Ti2TaNbC4 (I4/mmm)

This crystal was derived from Hf2TaNbC4 (I4/mmm; itself made from NbC by substitution) by replacing Hf by Ti.

Structure relaxed by PBEsol in a DFT program. Relaxed separately: the machine-learned potential PET-OMAD-S.

Computing times, on virtual CPUs of a shared Intel Xeon (Granite Rapids) server
Method | k-points | One run
PBEsol | 12×12×12 | 66 s on 1 CPU
PET-OMAD-S | n/a | under 1 s on 1 CPU
One run is the wall time to compute the 8-atom cell from scratch, at fixed geometry with those k-points, plus any analysis of its bands, orbitals and charges, which differs between methods.

The density of states is a broadened average over interpolated bands, and can be 20% or more from the value at the Fermi level itself. The formation energy's elemental references include diamond-cubic C. The resistivity is only the part that phonons cause in a perfect, ordered crystal, by the Boltzmann equation with harmonic phonons and no thermal expansion. In tests, half of 39 compounds measured 1.2 to 2 times PBEsol's, in part from their defects. A third measured more, carbides often several times as much, and a few somewhat less. Spin-orbit coupling is left out, and can matter with Ta: in tests with Ta, W, Re, Ir and Pt, leaving it out put the resistivity 4 to 36% low. The mean over directions is the inverse of the mean conductivity, and is near a polycrystal's value.

Tetragonal, I4/mmm (No. 139), with a = 4.382 Å, c = 8.731 Å
C 4c (0, 1/2, 0), 4e (0, 0, 0.249)
Nb 2b (0, 0, 1/2)
Ti 4d (0, 1/2, 1/4)
Ta 2a (0, 0, 0)

Property | PBEsol | PET-OMAD-S
Formation energy (eV/atom) | −0.840 | −0.853
Volume per atom (Å³) | 10.48 | 10.46
Resistivity from phonons at 300 K (mean over directions), in μΩ cm | 15.4 | n/a
Bulk modulus (GPa) | 303 | 263
Density of states at E_F (states/eV per atom) | 0.31 | n/a
Shear modulus (GPa) | 219 | 165
Debye temperature from elasticity (K) | 773 | 673
Highest phonon at Γ (cm⁻¹) | 705 | 698

It has no band gap in PBEsol, and the states at the Fermi level are mainly Ti d and C p.

At 0 K, PBEsol finds no imaginary vibration in a supercell of 216 atoms.